Relaxed structures: W4Mo3

A uniaxial stress strained W4Mo3 along [001]. Positive strain is tensile. Indices refer to the conventional cell of the ordered crystal (C2/m). On the cubic axes of the simpler crystal in which Mo and W aren't told apart, [001] is of the type <311>. The atoms and the rest of the lattice relaxed, so that the only stress is the imposed one.

W4Mo3 (C2/m), -0.75% uniaxial strain along [001], relaxed in PBEsol (VASP):
{"group": "C2/m", "cell": {"a": 9.466, "b": 4.455, "c": 5.179, "beta": 95.58}, "sites": [["Mo", "2b", 0, 0.5, 0], ["Mo", "4i", 0.0712, 0, 0.286], ["W", "4i", 0.1429, 0.5, 0.5714], ["W", "4i", 0.2142, 0, 0.8577]]}

W4Mo3 (C2/m), +0.75% uniaxial strain along [001], relaxed in PBEsol (VASP):
{"group": "C2/m", "cell": {"a": 9.424, "b": 4.434, "c": 5.258, "beta": 95.82}, "sites": [["Mo", "2b", 0, 0.5, 0], ["Mo", "4i", 0.0712, 0, 0.2858], ["W", "4i", 0.1429, 0.5, 0.5712], ["W", "4i", 0.2143, 0, 0.8575]]}

W4Mo3 (C2/m), +1.5% uniaxial strain along [001], relaxed in PBEsol (VASP):
{"group": "C2/m", "cell": {"a": 9.404, "b": 4.425, "c": 5.297, "beta": 95.96}, "sites": [["Mo", "2b", 0, 0.5, 0], ["Mo", "4i", 0.0712, 0, 0.2857], ["W", "4i", 0.143, 0.5, 0.5712], ["W", "4i", 0.2143, 0, 0.8574]]}

W4Mo3 (C2/m), +1.5% uniaxial strain along [001], other dimensions held, relaxed in PBEsol (VASP):
{"group": "C2/m", "cell": {"a": 9.447, "b": 4.444, "c": 5.297, "beta": 95.78}, "sites": [["Mo", "2b", 0, 0.5, 0], ["Mo", "4i", 0.0713, 0, 0.2857], ["W", "4i", 0.1429, 0.5, 0.5712], ["W", "4i", 0.2143, 0, 0.8574]]}
